Relaxed structures: CuSnS3

In CuSnS3, a fraction x of the Cu atoms was replaced by Mn. Every composition used one cell of 10 atoms with 2 of these sites, and the atoms and the lattice relaxed.

CuSnS3 (P21/m), relaxed in rev-vdW-DF2 (VASP):
{"group": "P2_1/m", "cell": {"a": 6.83, "b": 3.597, "c": 9.301, "beta": 100.79}, "sites": [["Cu", "2e", 0.1743, 0.75, 0.1516], ["S", "2e", 0.0425, 0.75, 0.8477], ["S", "2e", 0.2562, 0.25, 0.5164], ["S", "2e", 0.3823, 0.25, 0.1342], ["Sn", "2e", 0.2997, 0.75, 0.6923]]}

MnSnS3 (P21/m), spin-polarized, relaxed in rev-vdW-DF2 (VASP):
{"group": "P2_1/m", "cell": {"a": 7.223, "b": 3.638, "c": 9.026, "beta": 102.4}, "sites": [["Mn", "2e", 0.1692, 0.75, 0.1274], ["S", "2e", 0.0431, 0.75, 0.8484], ["S", "2e", 0.2582, 0.25, 0.5111], ["S", "2e", 0.378, 0.25, 0.1254], ["Sn", "2e", 0.3051, 0.75, 0.695]]}
